Crystal record: K3NaCo2F8 (P-3m1)

The starting structure is that of K3NaBe2F8 (P-3m1), with Be replaced by Co.

VASP relaxed the atoms and the lattice in PBE+U, with PBE PAW potentials (F, Na_pv, K_sv, Co), a 520 eV cutoff, Gaussian smearing of 0.05 eV, U = 3.32 eV on Co d and 4×4×3 k-points along the computed cell's own vectors. r2SCAN was run once at that geometry, with no U, from the same starting spins. The spins are collinear and spin–orbit coupling is left out, so no moment has an orbital part. An atom's moment is the part within a sphere round it, so the atoms' moments needn't add up to the cell's. In a test, such moments on V to Ni lay typically 0.2 to 0.4 μB from measured ordered moments. In a test, a search of spin orders like the one below ended with antiparallel spins for three in four known antiferromagnets, and with parallel ones for seven in eight ferromagnets.

Computing times, on virtual CPUs of a shared Intel Xeon server
Method | k-points | Work | Runs | Total CPU time
PBE+U (VASP) | 4×4×3 | 1 cell of 14 atoms, relaxed | 5 | 3.1 h
r2SCAN (VASP) | 4×4×3 | 1 cell of 14 atoms, fixed geometry | 1 | 42 min
A total includes any relaxation, mostly from another method's geometry, and further runs for band edges, spin states, other properties or references, whose cells and meshes can differ.

A machine-learned potential finds that the relaxed structure, once disturbed, distorts and gains about 26 meV per atom or more. The PBE+U formation energy is against the pure elements, each relaxed by the same method but with no U on Co. It includes the fitted corrections of Wang et al. (2021) that the Materials Project uses: −0.462 eV for each F and −1.638 eV for each Co. In a test on known compounds, such values lay typically 0.05 eV per atom from measured enthalpies, and over 0.18 in one case of ten. It doesn't show whether the crystal is stable against other compounds.

The crystal is trigonal, P-3m1 (No. 164), with a = 6.064 Å, c = 7.673 Å. These and the sites are of the conventional cell, and the computed one has 14 atoms.

Element | Site | Position | Spin moment in PBE+U (μB) | Spin moment in r2SCAN (μB)
F | 2d | 2/3, 1/3, 0.0461 | 0.05 | 0.06
F | 6i | 0.1692, 0.3384, 0.3141 | 0.04 | 0.06
Na | 1b | 0, 0, 1/2 | 0.00 | 0.00
K | 2d | 2/3, 1/3, 0.3695 | 0.00 | 0.00
K | 1a | 0, 0, 0 | 0.00 | 0.00
Co | 2d | 1/3, 2/3, 0.1993 | 2.74 | 2.70

Property | Method and value
Net spin moment of the 14-atom cell | PBE+U gives 6.00 μB, r2SCAN gives 6.00 μB
Formation energy | PBE+U gives −2.695 eV/atom
Volume | PBE+U gives 17.46 Å³ per atom

In PBE+U the state given has parallel spins, and a gap at the computed k-points. Its spins started with sizes of 4 μB on Co. The crystal was first relaxed from a start with parallel spins, and two other patterns of signs were then tried at that geometry. The first state is the one given. The nearest other had antiparallel spins that cancel, and lay within 1 meV per atom of Co of it, above or below. So small a difference leaves the true order open. The relaxation kept the symmetry of the atoms and their starting spins. Any distortions of under 0.02 Å were then averaged out.